Relaxed structures: K2TcFCl5

In K2TcFCl5, every K atom was replaced by Na, Ag or Cs. Each began in the structure of K2TcFCl5, and the atoms and the lattice relaxed within its symmetry.

K2TcFCl5 (I4mm), unstable to distortion according to a learned potential, relaxed in PBEsol:
{"group": "I4mm", "cell": {"a": 6.886, "c": 9.086}, "sites": [["Cl", "2a", 0, 0, 0.0032], ["Cl", "8c", 0.2401, 0.2401, 0.7486], ["F", "2a", 0, 0, 0.5404], ["K", "4b", 0, 0.5, 0.4987], ["Tc", "2a", 0, 0, 0.7512]]}

K2TcFCl5 (I4mm), unstable to distortion according to a learned potential, relaxed in r2SCAN+SOC:
{"group": "I4mm", "cell": {"a": 7.06, "c": 8.964}, "sites": [["Cl", "2a", 0, 0, 0.0062], ["Cl", "8c", 0.237, 0.237, 0.7482], ["F", "2a", 0, 0, 0.5393], ["K", "4b", 0, 0.5, 0.4984], ["Tc", "2a", 0, 0, 0.7512]]}

Na2TcFCl5 (I4mm), unstable to distortion according to a learned potential, relaxed in PBEsol:
{"group": "I4mm", "cell": {"a": 6.943, "c": 8.089}, "sites": [["Cl", "2a", 0, 0, 0.0281], ["Cl", "8c", 0.2382, 0.2382, 0.75], ["F", "2a", 0, 0, 0.5155], ["Na", "4b", 0, 0.5, 0.4964], ["Tc", "2a", 0, 0, 0.7502]]}

Na2TcFCl5 (I4mm), unstable to distortion according to a learned potential, relaxed in r2SCAN+SOC:
{"group": "I4mm", "cell": {"a": 7.133, "c": 7.993}, "sites": [["Cl", "2a", 0, 0, 0.0399], ["Cl", "8c", 0.2352, 0.2352, 0.7585], ["F", "2a", 0, 0, 0.5247], ["Na", "4b", 0, 0.5, 0.4641], ["Tc", "2a", 0, 0, 0.7598]]}

Ag2TcFCl5 (I4mm), unstable to distortion according to a learned potential, relaxed in PBEsol:
{"group": "I4mm", "cell": {"a": 7.363, "c": 7.58}, "sites": [["Ag", "4b", 0, 0.5, 0.1902], ["Cl", "2a", 0, 0, 0.9903], ["Cl", "8c", 0.2254, 0.2254, 0.6925], ["F", "2a", 0, 0, 0.4499], ["Tc", "2a", 0, 0, 0.696]]}

Ag2TcFCl5 (I4mm), unstable to distortion according to a learned potential, relaxed in r2SCAN+SOC:
{"group": "I4mm", "cell": {"a": 7.509, "c": 7.482}, "sites": [["Ag", "4b", 0, 0.5, 0.1876], ["Cl", "2a", 0, 0, 0.9962], ["Cl", "8c", 0.2234, 0.2234, 0.6924], ["F", "2a", 0, 0, 0.448], ["Tc", "2a", 0, 0, 0.6974]]}

Cs2TcFCl5 (I4mm), relaxed in PBEsol:
{"group": "I4mm", "cell": {"a": 7.097, "c": 10.023}, "sites": [["Cl", "2a", 0, 0, 0.9831], ["Cl", "8c", 0.2332, 0.2332, 0.7484], ["Cs", "4b", 0, 0.5, 0.4989], ["F", "2a", 0, 0, 0.5602], ["Tc", "2a", 0, 0, 0.7519]]}

Cs2TcFCl5 (I4mm), relaxed in r2SCAN+SOC:
{"group": "I4mm", "cell": {"a": 7.259, "c": 10.11}, "sites": [["Cl", "2a", 0, 0, 0.9822], ["Cl", "8c", 0.2305, 0.2305, 0.7479], ["Cs", "4b", 0, 0.5, 0.4989], ["F", "2a", 0, 0, 0.5629], ["Tc", "2a", 0, 0, 0.7519]]}

Ag2TcFCl5 (I4mm), held on the lattice of K2TcFCl5, relaxed in r2SCAN:
{"group": "I4mm", "cell": {"a": 7.072, "c": 8.907}, "sites": [["Ag", "4b", 0, 0.5, 0.1186], ["Cl", "2a", 0, 0, 0.9719], ["Cl", "8c", 0.2369, 0.2369, 0.7119], ["F", "2a", 0, 0, 0.5099], ["Tc", "2a", 0, 0, 0.7198]]}

Ag2TcFCl5 (I4mm), held on the lattice of K2TcFCl5, relaxed in PBEsol:
{"group": "I4mm", "cell": {"a": 6.886, "c": 9.087}, "sites": [["Ag", "4b", 0, 0.5, 0.1192], ["Cl", "2a", 0, 0, 0.9675], ["Cl", "8c", 0.2402, 0.2402, 0.7118], ["F", "2a", 0, 0, 0.5132], ["Tc", "2a", 0, 0, 0.7201]]}

Ag2TcFCl5 (I4mm), held on the lattice of K2TcFCl5, relaxed in r2SCAN+SOC:
{"group": "I4mm", "cell": {"a": 7.06, "c": 8.965}, "sites": [["Ag", "4b", 0, 0.5, 0.118], ["Cl", "2a", 0, 0, 0.9707], ["Cl", "8c", 0.2374, 0.2374, 0.7119], ["F", "2a", 0, 0, 0.5119], ["Tc", "2a", 0, 0, 0.7203]]}
